Relaxed structures: GeSi8C

In GeSi8C, every Si atom was replaced by Sn or Pb. Each began in the structure of GeSi8C, and the atoms and the lattice relaxed within its symmetry.

GeSi8C (R3m), relaxed in r2SCAN (VASP):
{"group": "R3m", "cell": {"a": 3.726, "c": 45.9}, "sites": [["C", "3a", 0, 0, 0.3487], ["Ge", "3a", 0, 0, 0.5514], ["Si", "3a", 0, 0, 0.0967], ["Si", "3a", 0, 0, 0.1479], ["Si", "3a", 0, 0, 0.3071], ["Si", "3a", 0, 0, 0.4994], ["Si", "3a", 0, 0, 0.6943], ["Si", "3a", 0, 0, 0.7453], ["Si", "3a", 0, 0, 0.9041], ["Si", "3a", 0, 0, 0.955]]}

GeSn8C (R3m), relaxed in PBEsol (VASP):
{"group": "R3m", "cell": {"a": 4.342, "c": 54.563}, "sites": [["C", "3a", 0, 0, 0.3487], ["Ge", "3a", 0, 0, 0.5521], ["Sn", "3a", 0, 0, 0.098], ["Sn", "3a", 0, 0, 0.1493], ["Sn", "3a", 0, 0, 0.3087], ["Sn", "3a", 0, 0, 0.5038], ["Sn", "3a", 0, 0, 0.691], ["Sn", "3a", 0, 0, 0.7434], ["Sn", "3a", 0, 0, 0.9016], ["Sn", "3a", 0, 0, 0.9532]]}

GePb8C (R3m), unstable to distortion according to a learned potential, relaxed in PBEsol (VASP):
{"group": "R3m", "cell": {"a": 4.472, "c": 59.185}, "sites": [["C", "3a", 0, 0, 0.6517], ["Ge", "3a", 0, 0, 0.4478], ["Pb", "3a", 0, 0, 0.0481], ["Pb", "3a", 0, 0, 0.0989], ["Pb", "3a", 0, 0, 0.2583], ["Pb", "3a", 0, 0, 0.3102], ["Pb", "3a", 0, 0, 0.4936], ["Pb", "3a", 0, 0, 0.6896], ["Pb", "3a", 0, 0, 0.8507], ["Pb", "3a", 0, 0, 0.901]]}
